Monoclinic NiCuAl4 from first principles

This crystal was built from RuCuAl4 (C2/m; itself made from RuAl2 by substitution) by replacing Ru by Ni.

VASP relaxed the cell in r2SCAN, with PBE PAW potentials (Al, Ni, Cu), a 500 eV cutoff, Gaussian smearing of 0.1 eV. That geometry also served for the hybrid HSE06 (VASP) and the hybrid HSE12s (VASP). A copy was also relaxed with the machine-learned potential MACE-MPA-0.

Computing times, on virtual CPUs of a shared AMD EPYC server
Method | k-points | One run
r2SCAN (VASP) | 12×12×6 | not given
r2SCAN (GPAW) | 12×12×6 | 7.5 min on 8 CPUs
HSE06 (VASP) | 10×10×6 | not given
HSE12s (VASP) | 10×10×6 | not given
MACE-MPA-0 | n/a | under 1 s on 1 CPU
One run is the wall time to compute the 6-atom cell from scratch, at fixed geometry with those k-points, plus any analysis of its bands, orbitals and charges, which differs between methods. HSE06 (VASP) takes its exact exchange from every second k-point along each axis.

The cell's proportions changed by 28% as it relaxed. The properties listed below are for a state with no moment on Ni. HSE06 tends to make a metal's bands too wide and its moments too large, so a GGA is often nearer to measurement. HSE12s tends to make a metal's bands too wide and its moments too large, so a GGA is often nearer to measurement. HSE12s is a refit of the screened hybrid HSE06, with more exact exchange of half the range. The density of states is a broadened average over interpolated bands, and can be 20% or more from the value at the Fermi level itself.

The crystal is monoclinic (C2/m). Its primitive cell in POSCAR format:
NiCuAl4
1.0
4.2481 -1.814 0.1162
4.2481 1.814 0.1162
-1.9927 0 5.2457
Al Cu Ni
4 1 1
Direct
0.663 0.663 0.3336
0.3411 0.3411 0.173
0.6589 0.6589 0.827
0.337 0.337 0.6664
0 0 0
0 0 0.5

Property | Method and value
Formation energy (eV/atom) | r2SCAN gives −0.214, MACE-MPA-0 gives −0.203
Volume per atom (Å³) | r2SCAN gives 13.61, MACE-MPA-0 gives 13.91
Bulk modulus (GPa) | MACE-MPA-0 gives 114
Density of states at E_F (states/eV per atom) | r2SCAN gives 0.39, HSE06 gives 0.32, HSE12s gives 0.32

It has no band gap in r2SCAN. It has none in HSE06 or HSE12s either.

At 0 K, MACE-MPA-0 finds no imaginary vibration in a supercell of 48 atoms.